Relaxed structures: Mn2Fe3Al4

Hydrostatic pressure was applied to Mn2Fe3Al4. The atoms and the lattice relaxed at each pressure.

Mn2Fe3Al4 (P-3m1), spin-polarized, relaxed in LDA (our DFT code):
{"group": "P-3m1", "cell": {"a": 4.018, "c": 7.325}, "sites": [["Al", "2c", 0, 0, 0.325], ["Al", "2d", "1/3", "2/3", 0.8945], ["Fe", "1a", 0, 0, 0], ["Fe", "2d", "1/3", "2/3", 0.5492], ["Mn", "2d", "1/3", "2/3", 0.2379]]}

Mn2Fe3Al4 (P-3m1), at 4 GPa, spin-polarized, relaxed in PBEsol (VASP):
{"group": "P-3m1", "cell": {"a": 4.044, "c": 7.353}, "sites": [["Al", "2c", 0, 0, 0.326], ["Al", "2d", "1/3", "2/3", 0.8947], ["Fe", "1a", 0, 0, 0], ["Fe", "2d", "1/3", "2/3", 0.551], ["Mn", "2d", "1/3", "2/3", 0.2363]]}

Mn2Fe3Al4 (P-3m1), at 4 GPa, spin-polarized, relaxed in LDA (our DFT code):
{"group": "P-3m1", "cell": {"a": 3.989, "c": 7.28}, "sites": [["Al", "2c", 0, 0, 0.3252], ["Al", "2d", "1/3", "2/3", 0.8943], ["Fe", "1a", 0, 0, 0], ["Fe", "2d", "1/3", "2/3", 0.5493], ["Mn", "2d", "1/3", "2/3", 0.2374]]}

Mn2Fe3Al4 (P-3m1), at 8 GPa, spin-polarized, relaxed in PBEsol (VASP):
{"group": "P-3m1", "cell": {"a": 4.016, "c": 7.307}, "sites": [["Al", "2c", 0, 0, 0.326], ["Al", "2d", "1/3", "2/3", 0.8946], ["Fe", "1a", 0, 0, 0], ["Fe", "2d", "1/3", "2/3", 0.5513], ["Mn", "2d", "1/3", "2/3", 0.2362]]}

Mn2Fe3Al4 (P-3m1), at 8 GPa, spin-polarized, relaxed in LDA (our DFT code):
{"group": "P-3m1", "cell": {"a": 3.962, "c": 7.241}, "sites": [["Al", "2c", 0, 0, 0.3253], ["Al", "2d", "1/3", "2/3", 0.8941], ["Fe", "1a", 0, 0, 0], ["Fe", "2d", "1/3", "2/3", 0.5492], ["Mn", "2d", "1/3", "2/3", 0.2369]]}

Mn2Fe3Al4 (P-3m1), at 12 GPa, spin-polarized, relaxed in PBEsol (VASP):
{"group": "P-3m1", "cell": {"a": 3.99, "c": 7.265}, "sites": [["Al", "2c", 0, 0, 0.3261], ["Al", "2d", "1/3", "2/3", 0.8945], ["Fe", "1a", 0, 0, 0], ["Fe", "2d", "1/3", "2/3", 0.5514], ["Mn", "2d", "1/3", "2/3", 0.2361]]}

Mn2Fe3Al4 (P-3m1), at 12 GPa, spin-polarized, relaxed in LDA (our DFT code):
{"group": "P-3m1", "cell": {"a": 3.936, "c": 7.205}, "sites": [["Al", "2c", 0, 0, 0.3255], ["Al", "2d", "1/3", "2/3", 0.894], ["Fe", "1a", 0, 0, 0], ["Fe", "2d", "1/3", "2/3", 0.5493], ["Mn", "2d", "1/3", "2/3", 0.2365]]}
